Relaxed structures: TiO2

In TiO2, one Ti atom in 8 was replaced by Pd or Sb. All runs used one cell of 24 atoms, in which the atoms and the lattice relaxed.

Pd substituting for Ti in TiO2 (P42/mnm), 1 in 8, relaxed in PBEsol (VASP):
{"group": "Immm", "cell": {"a": 6.48, "b": 6.51, "c": 11.823}, "sites": [["O", "4e", 0.1953, 0, 0], ["O", "4f", 0.194, 0, 0.5], ["O", "8l", 0, 0.3021, 0.1282], ["O", "8l", 0, 0.3052, 0.3751], ["O", "8m", 0.1946, 0, 0.2498], ["Pd", "2d", 0, 0.5, 0], ["Ti", "2b", 0, 0.5, 0.5], ["Ti", "4i", 0, 0, 0.1238], ["Ti", "4i", 0, 0, 0.3729], ["Ti", "4j", 0, 0.5, 0.2512]]}

Sb substituting for Ti in TiO2 (P42/mnm), 1 in 8, spin-polarized, relaxed in PBEsol (VASP):
{"group": "Immm", "cell": {"a": 6.52, "b": 6.542, "c": 11.905}, "sites": [["O", "4e", 0.1955, 0, 0], ["O", "4f", 0.1926, 0, 0.5], ["O", "8l", 0, 0.302, 0.1283], ["O", "8l", 0, 0.3028, 0.3757], ["O", "8m", 0.1959, 0, 0.2496], ["Sb", "2d", 0, 0.5, 0], ["Ti", "2b", 0, 0.5, 0.5], ["Ti", "4i", 0, 0, 0.1242], ["Ti", "4i", 0, 0, 0.3709], ["Ti", "4j", 0, 0.5, 0.2582]]}
